Monoclinic HgZn5STe3Se2 from first principles

HgZn5STe3Se2 was built from MgZn5SSe5 (Pm; itself made from ZnSe by substitution) by replacing 60% of the Se by Te in an ordered pattern, then replacing Mg by Hg.

How was it computed?
The geometry is from HSE06 (VASP, 450 eV cutoff) under symmetry constraints. Values from r2SCAN (VASP) and the machine-learned potential PET-OMat-S follow a separate relaxation.

Computing times, on virtual CPUs of a shared Intel Xeon server
Method | k-points | One run
HSE06 (VASP) | 2×5×2 | not given
r2SCAN (VASP) | 3×6×2 | not given
GLLB-SC (GPAW) | 3×6×2 | 2 min on 2 CPUs
TASK (VASP) | 3×6×2 | not given
M08-HX (VASP) | 2×3×1 | not given
PET-OMat-S | n/a | under 1 s on 1 CPU
One run is the wall time to compute the 12-atom cell from scratch, at fixed geometry with those k-points, plus any analysis of its bands, orbitals and charges, which differs between methods. Semilocal runs correct the energies, forces and stresses of HSE06 (VASP) for a coarse k-mesh, and a single run's time leaves them out.

Spin-orbit coupling is left out of the properties listed below, though the crystal holds Hg and Te. The formation energy's elemental references include the S8 molecule. The HSE06 k-mesh is coarse, which can put its gap about 0.05 eV off.

Where are the atoms?
The crystal is monoclinic (Pm). Its primitive cell in extended XYZ format, in Å:
12
Lattice="7.29 0 -0.0187 0 4.202 0 -0.0263 0 10.3212" pbc="T T T"
Hg 6.203 2.101 6.928
S 1.324 2.101 5.982
Zn 7.233 0 0.021
Zn 3.686 2.101 0.024
Zn 2.261 0 6.751
Zn 1.326 2.101 3.599
Zn 4.76 0 3.271
Se 6.053 2.101 9.608
Se 3.615 2.101 2.523
Te 2.372 0 9.394
Te 0.034 0 2.668
Te 4.728 0 5.887

What is known of its stability?
At 0 K, PET-OMat-S finds no imaginary vibration in a supercell of 24 atoms.

What does the calculation predict?
Band gap (eV): HSE06 gives 1.24, r2SCAN gives 0.78
Formation energy (eV/atom): HSE06 gives −0.630, r2SCAN gives −0.597, PET-OMat-S gives −0.497
Volume per atom (Å³): HSE06 gives 26.35, r2SCAN gives 26.01, PET-OMat-S gives 26.99
Bulk modulus (GPa): PET-OMat-S gives 47

In HSE06 the gap is direct; the valence edge is mainly Te p. M08-HX typically makes a semiconductor's gap 2.1 eV too wide. The hybrid M08-HX in the program VASP disagrees on the band gap, giving 3.69 eV. LDA in the program VASP disagrees on the band gap, giving 0.33 eV.